Relaxed structures: ZnGa2O4

In ZnGa2O4, one Ga atom in 8 was replaced by Co or Pb. All runs used one cell of 28 atoms, in which the atoms and the lattice relaxed.

Co substituting for Ga in ZnGa2O4 (Fd-3m), 1 in 8, relaxed in r2SCAN (our DFT code):
{"group": "P2/m", "cell": {"a": 5.86, "b": 5.872, "c": 8.294, "beta": 90.17}, "sites": [["Co", "1a", 0, 0, 0], ["Ga", "1d", 0.5, 0, 0], ["Ga", "1f", 0, 0.5, 0.5], ["Ga", "1h", 0.5, 0.5, 0.5], ["Ga", "4o", 0.2474, 0.2493, 0.2483], ["O", "2m", 0.0204, 0, 0.2322], ["O", "2m", 0.4753, 0, 0.2381], ["O", "2n", 0.0224, 0.5, 0.2618], ["O", "2n", 0.4761, 0.5, 0.259], ["O", "4o", 0.2437, 0.2223, 0.0101], ["O", "4o", 0.2496, 0.2721, 0.4881], ["Zn", "2m", 0.2501, 0, 0.6274], ["Zn", "2n", 0.2476, 0.5, 0.8764]]}

Co substituting for Ga in ZnGa2O4 (Fd-3m), 1 in 8, relaxed in PBEsol (our DFT code):
{"group": "P2/m", "cell": {"a": 5.866, "b": 5.877, "c": 8.302, "beta": 90.17}, "sites": [["Co", "1a", 0, 0, 0], ["Ga", "1d", 0.5, 0, 0], ["Ga", "1f", 0, 0.5, 0.5], ["Ga", "1h", 0.5, 0.5, 0.5], ["Ga", "4o", 0.2472, 0.2492, 0.2481], ["O", "2m", 0.0194, 0, 0.231], ["O", "2m", 0.4758, 0, 0.2385], ["O", "2n", 0.0218, 0.5, 0.2616], ["O", "2n", 0.4767, 0.5, 0.2582], ["O", "4o", 0.2421, 0.2217, 0.0096], ["O", "4o", 0.2496, 0.2713, 0.4884], ["Zn", "2m", 0.2499, 0, 0.6279], ["Zn", "2n", 0.247, 0.5, 0.8767]]}

Co substituting for Ga in ZnGa2O4 (Fd-3m), 1 in 8, relaxed in r2SCAN+rVV10 (our DFT code):
{"group": "P2/m", "cell": {"a": 5.845, "b": 5.857, "c": 8.273, "beta": 90.18}, "sites": [["Co", "1a", 0, 0, 0], ["Ga", "1d", 0.5, 0, 0], ["Ga", "1f", 0, 0.5, 0.5], ["Ga", "1h", 0.5, 0.5, 0.5], ["Ga", "4o", 0.2474, 0.2493, 0.2483], ["O", "2m", 0.0201, 0, 0.2323], ["O", "2m", 0.4755, 0, 0.2383], ["O", "2n", 0.0221, 0.5, 0.2617], ["O", "2n", 0.4763, 0.5, 0.2589], ["O", "4o", 0.2437, 0.2225, 0.01], ["O", "4o", 0.2496, 0.2718, 0.4882], ["Zn", "2m", 0.25, 0, 0.6274], ["Zn", "2n", 0.2478, 0.5, 0.8765]]}

Co substituting for Ga in ZnGa2O4 (Fd-3m), 1 in 8, relaxed in LDA (CP2K):
{"group": "P2/m", "cell": {"a": 5.83, "b": 5.843, "c": 8.253, "beta": 90.21}, "sites": [["Co", "1a", 0, 0, 0], ["Ga", "1d", 0.5, 0, 0], ["Ga", "1f", 0, 0.5, 0.5], ["Ga", "1h", 0.5, 0.5, 0.5], ["Ga", "4o", 0.2468, 0.2492, 0.248], ["O", "2m", 0.0186, 0, 0.2303], ["O", "2m", 0.4758, 0, 0.2386], ["O", "2n", 0.0212, 0.5, 0.2616], ["O", "2n", 0.4767, 0.5, 0.2579], ["O", "4o", 0.2411, 0.2213, 0.0093], ["O", "4o", 0.2496, 0.2709, 0.4885], ["Zn", "2m", 0.2497, 0, 0.6281], ["Zn", "2n", 0.2473, 0.5, 0.8771]]}

Pb substituting for Ga in ZnGa2O4 (Fd-3m), 1 in 8, relaxed in r2SCAN (our DFT code):
{"group": "P2/m", "cell": {"a": 6.041, "b": 5.951, "c": 8.452, "beta": 91.32}, "sites": [["Ga", "1b", 0, 0.5, 0], ["Ga", "1e", 0.5, 0.5, 0], ["Ga", "1g", 0.5, 0, 0.5], ["Ga", "4o", 0.2626, 0.2519, 0.2421], ["O", "2m", 0.0448, 0, 0.2319], ["O", "2m", 0.487, 0, 0.26], ["O", "2n", 0.0283, 0.5, 0.2376], ["O", "2n", 0.482, 0.5, 0.2311], ["O", "4o", 0.2522, 0.2781, 0.0091], ["O", "4o", 0.2795, 0.2457, 0.479], ["Pb", "1c", 0, 0, 0.5], ["Zn", "2m", 0.2477, 0, 0.8816], ["Zn", "2n", 0.2509, 0.5, 0.6303]]}

Pb substituting for Ga in ZnGa2O4 (Fd-3m), 1 in 8, relaxed in PBEsol (our DFT code):
{"group": "P2/m", "cell": {"a": 6.042, "b": 5.96, "c": 8.464, "beta": 91.18}, "sites": [["Ga", "1b", 0, 0.5, 0], ["Ga", "1e", 0.5, 0.5, 0], ["Ga", "1g", 0.5, 0, 0.5], ["Ga", "4o", 0.2619, 0.252, 0.2423], ["O", "2m", 0.0428, 0, 0.2327], ["O", "2m", 0.4864, 0, 0.2599], ["O", "2n", 0.0274, 0.5, 0.238], ["O", "2n", 0.4822, 0.5, 0.2316], ["O", "4o", 0.2521, 0.2774, 0.0089], ["O", "4o", 0.2787, 0.2461, 0.4798], ["Pb", "1c", 0, 0, 0.5], ["Zn", "2m", 0.2484, 0, 0.8815], ["Zn", "2n", 0.2508, 0.5, 0.6306]]}

Pb substituting for Ga in ZnGa2O4 (Fd-3m), 1 in 8, relaxed in r2SCAN+rVV10 (our DFT code):
{"group": "P2/m", "cell": {"a": 6.025, "b": 5.933, "c": 8.429, "beta": 91.35}, "sites": [["Ga", "1b", 0, 0.5, 0], ["Ga", "1e", 0.5, 0.5, 0], ["Ga", "1g", 0.5, 0, 0.5], ["Ga", "4o", 0.2628, 0.252, 0.2422], ["O", "2m", 0.0448, 0, 0.2317], ["O", "2m", 0.4874, 0, 0.26], ["O", "2n", 0.0282, 0.5, 0.2378], ["O", "2n", 0.4825, 0.5, 0.2313], ["O", "4o", 0.2522, 0.2779, 0.0089], ["O", "4o", 0.2795, 0.2462, 0.4791], ["Pb", "1c", 0, 0, 0.5], ["Zn", "2m", 0.2479, 0, 0.8814], ["Zn", "2n", 0.2499, 0.5, 0.6305]]}

Pb substituting for Ga in ZnGa2O4 (Fd-3m), 1 in 8, relaxed in LDA (CP2K):
{"group": "P2/m", "cell": {"a": 5.994, "b": 5.92, "c": 8.409, "beta": 91.07}, "sites": [["Ga", "1b", 0, 0.5, 0], ["Ga", "1e", 0.5, 0.5, 0], ["Ga", "1g", 0.5, 0, 0.5], ["Ga", "4o", 0.261, 0.252, 0.243], ["O", "2m", 0.0405, 0, 0.2355], ["O", "2m", 0.4855, 0, 0.26], ["O", "2n", 0.0269, 0.5, 0.2382], ["O", "2n", 0.4822, 0.5, 0.2323], ["O", "4o", 0.2518, 0.2767, 0.009], ["O", "4o", 0.276, 0.2445, 0.4809], ["Pb", "1c", 0, 0, 0.5], ["Zn", "2m", 0.249, 0, 0.8807], ["Zn", "2n", 0.2502, 0.5, 0.6303]]}
